Sr2AlTe4 (P21/m)

This crystal was modelled from Ba2GaTe4 (P21/m) by replacing Ba by Sr, then replacing Ga by Al.

How was it computed?
The geometry is from r2SCAN (VASP, 450 eV cutoff) under symmetry constraints. Values from PBEsol (GPAW) and the machine-learned potential PET-OMAD-S follow a separate relaxation.

Computing times, on virtual CPUs of a shared Intel Xeon server
Method | k-points | One run
r2SCAN (VASP) | 5×5×4 | not given
r2SCAN (GPAW) | 5×5×4 | 18 min on 8 CPUs
PBEsol (GPAW) | 5×5×4 | 3.8 min on 4 CPUs
TM (VASP) | 5×5×4 | not given
HSE06 (VASP) | 6×6×4 | not given
PET-OMAD-S | n/a | under 1 s on 1 CPU
One run is the wall time to compute the 14-atom cell from scratch, at fixed geometry with those k-points, plus any analysis of its bands, orbitals and charges, which differs between methods. HSE06 (VASP) takes its exact exchange from every second k-point along each axis.

The density of states is a broadened average over interpolated bands, and can be 20% or more from the value at the Fermi level itself. The k-mesh alone can make changes of about 3% in the density of states, so its trend here is hardly resolved.

Where are the atoms?
The crystal is monoclinic (P21/m). Its primitive cell in POSCAR format:
Sr2AlTe4
1.0
8.0039 0 0.0569
0 6.665 0
-2.8291 0 8.9536
Al Te Sr
2 8 4
Direct
0.7604 0.75 0.8146
0.2396 0.25 0.1854
0.915 0.75 0.0955
0.085 0.25 0.9045
0.9208 0.75 0.6138
0.0792 0.25 0.3862
0.4964 0.0075 0.7443
0.5036 0.9925 0.2557
0.5036 0.5075 0.2557
0.4964 0.4925 0.7443
0.2324 0.75 0.4348
0.7676 0.25 0.5652
0.2473 0.75 0.9358
0.7527 0.25 0.0642

What does the calculation predict?
Property | Method and value
Formation energy (eV/atom) | r2SCAN gives −1.307, PBEsol gives −1.086, PET-OMAD-S gives −1.102
Volume per atom (Å³) | r2SCAN gives 34.19, PBEsol gives 32.38, PET-OMAD-S gives 32.37
Bulk modulus (GPa) | PET-OMAD-S gives 31
Density of states within 0.4 eV of E_F (states/eV per atom) | r2SCAN gives 0.07, PBEsol gives 0.07

It has no band gap in r2SCAN, and the states at the Fermi level are mainly Te p. It has none in HSE06 either.

What is known of its stability?
At 0 K, PET-OMAD-S finds it unstable, with imaginary vibration in a supercell of 56 atoms (down to 53i cm⁻¹).